Relaxed structures: Cu2ZnSiS4

A uniaxial stress strained Cu2ZnSiS4 along [010]. Positive strain is tensile. The atoms and the rest of the lattice relaxed, so that the only stress is the imposed one.

Cu2ZnSiS4 (Pmn21), relaxed in r2SCAN (VASP):
{"group": "Pmn2_1", "cell": {"a": 7.307, "b": 6.41, "c": 6.114}, "sites": [["Cu", "4b", 0.2477, 0.8274, 0.9967], ["S", "2a", 0, 0.3191, 0.6572], ["S", "2a", 0, 0.6438, 0.1236], ["S", "4b", 0.2371, 0.1657, 0.1256], ["Si", "2a", 0, 0.3294, 0.0077], ["Zn", "2a", 0, 0.6507, 0.5072]]}

Cu2ZnSiS4 (Pmn21), +1.5% uniaxial strain along [010], relaxed in r2SCAN (VASP):
{"group": "Pmn2_1", "cell": {"a": 7.263, "b": 6.506, "c": 6.098}, "sites": [["Cu", "4b", 0.2466, 0.8292, 0.998], ["S", "2a", 0, 0.3213, 0.6559], ["S", "2a", 0, 0.6395, 0.1233], ["S", "4b", 0.2375, 0.1645, 0.1249], ["Si", "2a", 0, 0.3287, 0.0075], ["Zn", "2a", 0, 0.6505, 0.5077]]}

Cu2ZnSiS4 (Pmn21), +1.5% uniaxial strain along [010], relaxed in PBEsol (GPAW):
{"group": "Pmn2_1", "cell": {"a": 7.238, "b": 6.468, "c": 6.073}, "sites": [["Cu", "4b", 0.2469, 0.8286, 0.9979], ["S", "2a", 0, 0.3211, 0.6528], ["S", "2a", 0, 0.6435, 0.124], ["S", "4b", 0.2393, 0.1623, 0.1259], ["Si", "2a", 0, 0.3291, 0.0078], ["Zn", "2a", 0, 0.6513, 0.5079]]}

Cu2ZnSiS4 (Pmn21), +3% uniaxial strain along [010], relaxed in r2SCAN (VASP):
{"group": "Pmn2_1", "cell": {"a": 7.223, "b": 6.602, "c": 6.08}, "sites": [["Cu", "4b", 0.246, 0.8301, 0.999], ["S", "2a", 0, 0.3238, 0.6549], ["S", "2a", 0, 0.6354, 0.123], ["S", "4b", 0.2379, 0.163, 0.1241], ["Si", "2a", 0, 0.328, 0.0076], ["Zn", "2a", 0, 0.6507, 0.5085]]}

Cu2ZnSiS4 (Pmn21), +3% uniaxial strain along [010], relaxed in PBEsol (GPAW):
{"group": "Pmn2_1", "cell": {"a": 7.194, "b": 6.564, "c": 6.055}, "sites": [["Cu", "4b", 0.246, 0.8295, 0.9987], ["S", "2a", 0, 0.323, 0.6518], ["S", "2a", 0, 0.6393, 0.1238], ["S", "4b", 0.2398, 0.1607, 0.1251], ["Si", "2a", 0, 0.3282, 0.008], ["Zn", "2a", 0, 0.6505, 0.509]]}

Cu2ZnSiS4 (Pmn21), +4.5% uniaxial strain along [010], relaxed in r2SCAN (VASP):
{"group": "Pmn2_1", "cell": {"a": 7.184, "b": 6.699, "c": 6.063}, "sites": [["Cu", "4b", 0.2455, 0.8317, 0.9998], ["S", "2a", 0, 0.3251, 0.6541], ["S", "2a", 0, 0.6315, 0.1228], ["S", "4b", 0.2385, 0.1623, 0.1232], ["Si", "2a", 0, 0.3274, 0.0078], ["Zn", "2a", 0, 0.6493, 0.5095]]}

Cu2ZnSiS4 (Pmn21), +4.5% uniaxial strain along [010], relaxed in PBEsol (GPAW):
{"group": "Pmn2_1", "cell": {"a": 7.151, "b": 6.66, "c": 6.036}, "sites": [["Cu", "4b", 0.2452, 0.8306, 0.9995], ["S", "2a", 0, 0.3246, 0.6509], ["S", "2a", 0, 0.6351, 0.1236], ["S", "4b", 0.2404, 0.1594, 0.1242], ["Si", "2a", 0, 0.3274, 0.0083], ["Zn", "2a", 0, 0.6496, 0.51]]}

Cu2ZnSiS4 (Pmn21), +4.5% uniaxial strain along [010], other dimensions held, relaxed in r2SCAN (VASP):
{"group": "Pmn2_1", "cell": {"a": 7.307, "b": 6.699, "c": 6.115}, "sites": [["Cu", "4b", 0.2467, 0.8297, 0.9999], ["S", "2a", 0, 0.3242, 0.6552], ["S", "2a", 0, 0.6335, 0.1222], ["S", "4b", 0.2371, 0.1644, 0.1232], ["Si", "2a", 0, 0.328, 0.0079], ["Zn", "2a", 0, 0.6497, 0.5087]]}

Cu2ZnSiS4 (Pmn21), +4.5% uniaxial strain along [010], other dimensions held, relaxed in PBEsol (GPAW):
{"group": "Pmn2_1", "cell": {"a": 7.284, "b": 6.66, "c": 6.089}, "sites": [["Cu", "4b", 0.2466, 0.8292, 0.9997], ["S", "2a", 0, 0.3235, 0.6518], ["S", "2a", 0, 0.6378, 0.1227], ["S", "4b", 0.2388, 0.1618, 0.1243], ["Si", "2a", 0, 0.3283, 0.0082], ["Zn", "2a", 0, 0.6503, 0.5095]]}
